Relaxed structures: NbMo3

Films of NbMo3 with (110) faces were cut to different thicknesses. Each has the bulk's composition, and bare surfaces. The in-plane lattice was held at the bulk's, and all atoms relaxed.

NbMo3 (Fm-3m), relaxed in r2SCAN:
{"group": "Fm-3m", "cell": {"a": 6.368}, "sites": [["Mo", "4b", 0, 0, 0.5], ["Mo", "8c", 0.25, 0.25, 0.25], ["Nb", "4a", 0, 0, 0]]}

NbMo3 (Fm-3m), relaxed in r2SCAN+D3(BJ)-ATM:
{"group": "Fm-3m", "cell": {"a": 6.351}, "sites": [["Mo", "4b", 0, 0, 0.5], ["Mo", "8c", 0.25, 0.25, 0.25], ["Nb", "4a", 0, 0, 0]]}

The (110) surface of NbMo3 (Fm-3m), 4.5 Å film, relaxed in r2SCAN:
8
Lattice="4.5026 0 0 0 6.3677 0 0 0 15.2356" pbc="T T F"
Nb 2.251 3.184 6.458
Mo 0 1.508 6.596
Mo 0 4.859 6.596
Mo 2.251 0 6.731
Mo 0 3.184 8.504
Mo 2.251 1.676 8.64
Mo 2.251 4.692 8.64
Nb 0 0 8.777

The (110) surface of NbMo3 (Fm-3m), 4.5 Å film, relaxed in PBEsol:
8
Lattice="4.4707 0 0 0 6.3225 0 0 0 15.2356" pbc="T T F"
Nb 2.235 3.161 6.472
Mo 0 1.505 6.61
Mo 0 4.818 6.61
Mo 2.235 0 6.72
Mo 0 3.161 8.515
Mo 2.235 1.656 8.626
Mo 2.235 4.666 8.626
Nb 0 0 8.763

The (110) surface of NbMo3 (Fm-3m), 4.5 Å film, relaxed in r2SCAN+D3(BJ)-ATM:
8
Lattice="4.4909 0 0 0 6.3511 0 0 0 15.2356" pbc="T T F"
Nb 2.245 3.176 6.448
Mo 0 1.507 6.593
Mo 0 4.844 6.593
Mo 2.245 0 6.726
Mo 0 3.176 8.509
Mo 2.245 1.669 8.643
Mo 2.245 4.683 8.643
Nb 0 0 8.787

The (110) surface of NbMo3 (Fm-3m), 6.7 Å film, relaxed in r2SCAN:
12
Lattice="4.5026 0 0 0 6.3677 0 0 0 17.4712" pbc="T T F"
Nb 2.251 3.184 6.479
Mo 2.251 0 6.614
Mo 0 1.571 6.563
Mo 0 4.796 6.563
Nb 0 0 8.736
Mo 2.251 1.611 8.736
Mo 0 3.184 8.736
Mo 2.251 4.756 8.736
Mo 2.251 0 10.857
Mo 0 1.571 10.908
Mo 0 4.796 10.908
Nb 2.251 3.184 10.992

The (110) surface of NbMo3 (Fm-3m), 6.7 Å film, relaxed in PBEsol:
12
Lattice="4.4707 0 0 0 6.3225 0 0 0 17.4712" pbc="T T F"
Nb 2.235 3.161 6.501
Mo 2.235 0 6.625
Mo 0 1.562 6.58
Mo 0 4.761 6.58
Nb 0 0 8.736
Mo 2.235 1.599 8.736
Mo 0 3.161 8.736
Mo 2.235 4.723 8.736
Mo 2.235 0 10.847
Mo 0 1.562 10.891
Mo 0 4.761 10.891
Nb 2.235 3.161 10.97

The (110) surface of NbMo3 (Fm-3m), 6.7 Å film, relaxed in r2SCAN+D3(BJ)-ATM:
12
Lattice="4.4909 0 0 0 6.3511 0 0 0 17.4712" pbc="T T F"
Nb 2.245 3.176 6.48
Mo 2.245 0 6.614
Mo 0 1.567 6.563
Mo 0 4.784 6.563
Nb 0 0 8.736
Mo 2.245 1.607 8.736
Mo 0 3.176 8.736
Mo 2.245 4.744 8.736
Mo 2.245 0 10.857
Mo 0 1.567 10.909
Mo 0 4.784 10.909
Nb 2.245 3.176 10.991

The (110) surface of NbMo3 (Fm-3m), 8.9 Å film, relaxed in r2SCAN:
16
Lattice="4.5026 0 0 0 6.3677 0 0 0 19.7068" pbc="T T F"
Nb 2.251 3.184 6.487
Mo 2.251 0 6.627
Mo 0 1.579 6.562
Mo 0 4.789 6.562
Mo 2.251 1.598 8.723
Mo 0 3.184 8.688
Mo 2.251 4.77 8.723
Nb 0 0 8.754
Mo 2.251 0 11.018
Mo 0 1.586 10.983
Nb 2.251 3.184 10.952
Mo 0 4.782 10.983
Mo 2.251 1.605 13.145
Mo 0 3.184 13.08
Mo 2.251 4.763 13.145
Nb 0 0 13.22

The (110) surface of NbMo3 (Fm-3m), 8.9 Å film, relaxed in PBEsol:
16
Lattice="4.4707 0 0 0 6.3225 0 0 0 19.7068" pbc="T T F"
Nb 2.235 3.161 6.512
Mo 2.235 0 6.639
Mo 0 1.567 6.589
Mo 0 4.755 6.589
Mo 2.235 1.587 8.733
Mo 0 3.161 8.701
Mo 2.235 4.735 8.733
Nb 0 0 8.761
Nb 2.235 3.161 10.946
Mo 2.235 0 11.006
Mo 0 1.574 10.974
Mo 0 4.748 10.974
Mo 2.235 1.594 13.118
Mo 0 3.161 13.067
Mo 2.235 4.729 13.118
Nb 0 0 13.195

The (110) surface of NbMo3 (Fm-3m), 8.9 Å film, relaxed in r2SCAN+D3(BJ)-ATM:
16
Lattice="4.4909 0 0 0 6.3511 0 0 0 19.7068" pbc="T T F"
Nb 2.245 3.176 6.49
Mo 2.245 0 6.628
Mo 0 1.574 6.566
Mo 0 4.777 6.566
Mo 2.245 1.594 8.727
Mo 0 3.176 8.694
Mo 2.245 4.757 8.727
Nb 0 0 8.756
Mo 2.245 0 11.013
Mo 0 1.582 10.98
Nb 2.245 3.176 10.95
Mo 0 4.77 10.98
Mo 2.245 1.601 13.141
Mo 0 3.176 13.079
Mo 2.245 4.75 13.141
Nb 0 0 13.216

The (110) surface of NbMo3 (Fm-3m), 11.2 Å film, relaxed in r2SCAN:
20
Lattice="4.5026 0 0 0 6.3677 0 0 0 21.9424" pbc="T T F"
Nb 2.251 3.184 6.476
Mo 2.251 0 6.614
Mo 0 1.58 6.554
Mo 0 4.787 6.554
Nb 0 0 8.735
Mo 2.251 1.598 8.713
Mo 0 3.184 8.696
Mo 2.251 4.77 8.713
Mo 2.251 0 10.971
Mo 0 1.59 10.971
Nb 2.251 3.184 10.971
Mo 0 4.777 10.971
Nb 0 0 13.207
Mo 2.251 1.598 13.23
Mo 0 3.184 13.247
Mo 2.251 4.77 13.23
Mo 2.251 0 15.328
Mo 0 1.58 15.388
Mo 0 4.787 15.388
Nb 2.251 3.184 15.466

The (110) surface of NbMo3 (Fm-3m), 11.2 Å film, relaxed in PBEsol:
20
Lattice="4.4707 0 0 0 6.3225 0 0 0 21.9424" pbc="T T F"
Nb 2.235 3.161 6.508
Mo 2.235 0 6.637
Mo 0 1.568 6.585
Mo 0 4.754 6.585
Nb 0 0 8.749
Mo 2.235 1.588 8.729
Mo 0 3.161 8.712
Mo 2.235 4.735 8.729
Mo 2.235 0 10.971
Mo 0 1.578 10.971
Nb 2.235 3.161 10.971
Mo 0 4.744 10.971
Nb 0 0 13.193
Mo 2.235 1.588 13.213
Mo 0 3.161 13.231
Mo 2.235 4.735 13.213
Mo 2.235 0 15.306
Mo 0 1.568 15.357
Nb 2.235 3.161 15.434
Mo 0 4.754 15.357

The (110) surface of NbMo3 (Fm-3m), 11.2 Å film, relaxed in r2SCAN+D3(BJ)-ATM:
20
Lattice="4.4909 0 0 0 6.3511 0 0 0 21.9424" pbc="T T F"
Nb 2.245 3.176 6.482
Mo 2.245 0 6.619
Mo 0 1.575 6.559
Mo 0 4.776 6.559
Nb 0 0 8.741
Mo 2.245 1.594 8.719
Mo 0 3.176 8.702
Mo 2.245 4.757 8.719
Mo 2.245 0 10.971
Mo 0 1.586 10.971
Nb 2.245 3.176 10.971
Mo 0 4.765 10.971
Nb 0 0 13.201
Mo 2.245 1.594 13.223
Mo 0 3.176 13.24
Mo 2.245 4.757 13.223
Mo 2.245 0 15.324
Mo 0 1.575 15.383
Mo 0 4.776 15.383
Nb 2.245 3.176 15.46
